Computed properties of LiScNi2O4 (P4/mmm)

LiScNi2O4 was built from NaScFe2O4 (P4/mmm; itself made from SrFeO2 by substitution) by replacing Na by Li, then replacing Fe by Mn, then replacing Mn by Ni.

Structure relaxed by PBE in the program VASP. Relaxed separately: the machine-learned potential PET-OMat-S.

Computing times, on virtual CPUs of a shared server
Method | k-points | One run
PBE (VASP) | 8×5×4 | 3.1 min on 4 CPUs
PET-OMat-S | n/a | under 1 s on 1 CPU
One run is the wall time to compute the 16-atom cell from scratch, at fixed geometry with those k-points, plus any analysis of its bands, orbitals and charges, which differs between methods.

A machine-learned potential finds that this structure, once disturbed, distorts and gains at least 322 meV per atom. The density of states is a broadened average over interpolated bands, and can be 20% or more from the value at the Fermi level itself. The properties listed below are for a state with no moment on Ni.

The crystal is tetragonal (P4/mmm). Its 16-atom cell in fractional coordinates:
a, b, c = 3.672, 5.981, 7.342 Å; α, β, γ = 90°, 90°, 90°
O 0.5 0.2246 0
O 0 0.2246 0.75
O 0.5 0.7754 0
O 0 0.7754 0.75
O 0.5 0.2246 0.5
O 0 0.2246 0.25
O 0.5 0.7754 0.5
O 0 0.7754 0.25
Li 0.5 0.5 0.75
Li 0.5 0.5 0.25
Sc 0.5 0 0.75
Sc 0.5 0 0.25
Ni 0 0.2829 0
Ni 0 0.7171 0
Ni 0 0.2829 0.5
Ni 0 0.7171 0.5

Method | Formation energy (eV/atom) | Volume per atom (Å³) | Density of states within 0.4 eV of E_F (states/eV per atom)
PBE | −1.719 | 10.08 | 0.39
PET-OMat-S | n/a | 10.27 | n/a

It has no band gap in PBE, and the states at the Fermi level are mainly Ni d.

At 0 K, PET-OMat-S finds it unstable against strain.